Relaxed structures: Ti4AlC2S

One point defect at a time was put into Ti4AlC2S: Al vacancy; Ti vacancy (site 1 of 2). The perfect cell has 32 atoms. Its lattice was held, and the atoms relaxed.

A neutral Al vacancy in Ti4AlC2S (P-6m2), 32-atom cell, relaxed in r2SCAN:
{"group": "P-6m2", "cell": {"a": 6.258, "c": 12.449}, "sites": [["Al", "3j", 0.1609, 0.3218, 0], ["C", "2g", 0, 0, 0.2706], ["C", "6n", 0.0001, 0.5, 0.268], ["S", "1d", "1/3", "2/3", 0.5], ["S", "3k", 0.3338, 0.1669, 0.5], ["Ti", "2h", "1/3", "2/3", 0.179], ["Ti", "2i", "2/3", "1/3", 0.3611], ["Ti", "6n", 0.1676, 0.3352, 0.3622], ["Ti", "6n", 0.3269, 0.1634, 0.1813]]}

A neutral Al vacancy in Ti4AlC2S (P-6m2), 32-atom cell, relaxed in PBEsol:
{"group": "P-6m2", "cell": {"a": 6.203, "c": 12.369}, "sites": [["Al", "3j", 0.0035, 0.5017, 0], ["C", "2h", "1/3", "2/3", 0.2701], ["C", "6n", 0.3332, 0.1666, 0.2684], ["S", "1f", "2/3", "1/3", 0.5], ["S", "3k", 0.1665, 0.3331, 0.5], ["Ti", "2g", 0, 0, 0.3625], ["Ti", "2i", "2/3", "1/3", 0.1799], ["Ti", "6n", 0.1689, 0.3378, 0.1811], ["Ti", "6n", 0.5006, 0.0013, 0.3632]]}

A neutral Ti vacancy (site 1 of 2) in Ti4AlC2S (P-6m2), 32-atom cell, relaxed in r2SCAN:
{"group": "P3m1", "cell": {"a": 6.258, "c": 12.449}, "sites": [["Al", "1a", 0, 0, 0.0014], ["Al", "3d", 0.0071, 0.5035, 0.9992], ["C", "1b", "1/3", "2/3", 0.2734], ["C", "1b", "1/3", "2/3", 0.7296], ["C", "3d", 0.334, 0.167, 0.7288], ["C", "3d", 0.348, 0.174, 0.2673], ["S", "1c", "2/3", "1/3", 0.499], ["S", "3d", 0.1651, 0.3301, 0.503], ["Ti", "1a", 0, 0, 0.6335], ["Ti", "1c", "2/3", "1/3", 0.1762], ["Ti", "1c", "2/3", "1/3", 0.8187], ["Ti", "3d", 0.0046, 0.5023, 0.6351], ["Ti", "3d", 0.1625, 0.3249, 0.187], ["Ti", "3d", 0.1661, 0.3322, 0.8183], ["Ti", "3d", 0.5023, 0.0047, 0.3629]]}

A neutral Ti vacancy (site 1 of 2) in Ti4AlC2S (P-6m2), 32-atom cell, relaxed in PBEsol:
{"group": "P3m1", "cell": {"a": 6.203, "c": 12.369}, "sites": [["Al", "1a", 0, 0, 0.0014], ["Al", "3d", 0.0051, 0.5026, 0.9993], ["C", "1b", "1/3", "2/3", 0.2732], ["C", "1b", "1/3", "2/3", 0.7295], ["C", "3d", 0.334, 0.167, 0.7286], ["C", "3d", 0.346, 0.173, 0.2681], ["S", "1c", "2/3", "1/3", 0.4991], ["S", "3d", 0.1643, 0.3287, 0.5019], ["Ti", "1a", 0, 0, 0.6334], ["Ti", "1c", "2/3", "1/3", 0.1777], ["Ti", "1c", "2/3", "1/3", 0.8182], ["Ti", "3d", 0.0042, 0.5021, 0.6343], ["Ti", "3d", 0.1626, 0.3253, 0.1871], ["Ti", "3d", 0.1661, 0.3323, 0.8179], ["Ti", "3d", 0.5018, 0.0036, 0.364]]}
